Relaxed structures: LiOsF6

Films of LiOsF6 with (10-10) faces were cut to different thicknesses. Each has the bulk's composition, and bare surfaces. The in-plane lattice was held at the bulk's, and all atoms relaxed.

LiOsF6 (R-3), spin-polarized, relaxed in HSE06 (our DFT code):
{"group": "R-3", "cell": {"a": 5.352, "c": 13.578}, "sites": [["F", "18f", 0.0152, 0.5863, 0.2465], ["Li", "3a", 0, 0, 0], ["Os", "3b", 0, 0, 0.5]]}

LiOsF6 (R-3), spin-polarized, relaxed in PBEsol (our DFT code):
{"group": "R-3", "cell": {"a": 5.255, "c": 13.577}, "sites": [["F", "18f", 0.0136, 0.4099, 0.2469], ["Li", "3a", 0, 0, 0], ["Os", "3b", 0, 0, 0.5]]}

LiOsF6 (R-3), spin-polarized, relaxed in r2SCAN+rVV10 (our DFT code) (doubtful: it relaxed to a cell whose proportions differ from the given one's by over 8%):
{"group": "R-3", "cell": {"a": 4.908, "c": 13.555}, "sites": [["F", "18f", 0.0101, 0.6454, 0.2474], ["Li", "3a", 0, 0, 0], ["Os", "3b", 0, 0, 0.5]]}

LiOsF6 (R-3), spin-polarized, relaxed in vdW-DF-C09 (SIESTA) (doubtful: it relaxed to a cell whose proportions differ from the given one's by over 8%):
{"group": "R-3", "cell": {"a": 4.922, "c": 13.821}, "sites": [["F", "18f", 0.0107, 0.6912, 0.5799], ["Li", "3a", 0, 0, 0], ["Os", "3b", 0, 0, 0.5]]}

The (10-10) surface of LiOsF6 (R-3), 4.6 Å film, spin-polarized, relaxed in HSE06 (our DFT code):
24
Lattice="5.3512 0 0 0 13.576 0 0 0 16.728" pbc="T T F"
F 2.948 3.437 4.992
F 1.024 1.859 5.888
F 3.488 1.045 6.245
Os 2.536 2.642 6.596
F 4.565 11.275 6.685
F 1.506 4.13 7.146
F 4.099 3.417 7.373
F 1.405 12.401 7.717
Li 2.865 0.016 7.79
F 1.038 9.779 7.985
F 2.178 1.75 8.259
Li 0 4.525 8.364
Os 0 11.313 8.364
F 3.173 7.301 8.469
F 4.314 12.848 8.743
Li 2.486 9.035 8.938
F 3.946 10.226 9.011
F 1.253 5.634 9.355
F 3.846 4.92 9.582
F 0.786 11.351 10.043
Os 2.815 6.408 10.132
F 1.864 8.005 10.483
F 4.327 7.192 10.84
F 2.403 5.613 11.736

The (10-10) surface of LiOsF6 (R-3), 4.6 Å film, spin-polarized, relaxed in PBEsol (our DFT code):
24
Lattice="5.2553 0 0 0 13.5766 0 0 0 16.728" pbc="T T F"
F 3.069 3.524 5.163
F 1.096 1.858 5.807
F 3.57 0.973 6.101
Os 2.609 2.522 6.653
F 4.231 11.575 6.806
F 1.598 3.966 7.362
Li 3.059 13.344 7.539
F 4.172 3.174 7.553
F 1.441 12.289 7.617
F 0.831 9.713 7.785
F 2.225 1.426 8.184
Li 0 4.526 8.364
Os 0 11.314 8.364
F 3.03 7.625 8.544
F 4.424 12.915 8.943
F 3.814 10.339 9.111
F 1.084 5.877 9.175
Li 2.196 9.283 9.189
F 3.658 5.085 9.366
F 1.025 11.053 9.922
Os 2.646 6.529 10.075
F 1.685 8.078 10.627
F 4.159 7.193 10.921
F 2.186 5.527 11.565

The (10-10) surface of LiOsF6 (R-3), 4.6 Å film, spin-polarized, relaxed in r2SCAN (our DFT code):
24
Lattice="5.0548 0 0 0 13.5795 0 0 0 16.728" pbc="T T F"
F 3.136 3.618 5.183
F 1.04 2.045 5.636
F 3.451 1 6.022
Os 2.538 2.573 6.588
F 4.087 11.567 6.772
F 1.586 4.043 7.323
Li 2.962 13.387 7.452
F 4.079 3.089 7.607
F 1.471 12.242 7.619
F 0.798 9.678 7.849
F 2.023 1.43 8.044
Li 0 4.526 8.364
Os 0 11.316 8.364
F 3.032 7.623 8.684
F 4.257 12.955 8.879
F 0.976 5.964 9.121
F 3.584 10.391 9.109
Li 2.093 9.246 9.276
F 3.469 5.01 9.405
F 0.967 11.066 9.957
Os 2.517 6.48 10.14
F 1.604 8.053 10.706
F 4.015 7.008 11.092
F 1.919 5.435 11.546
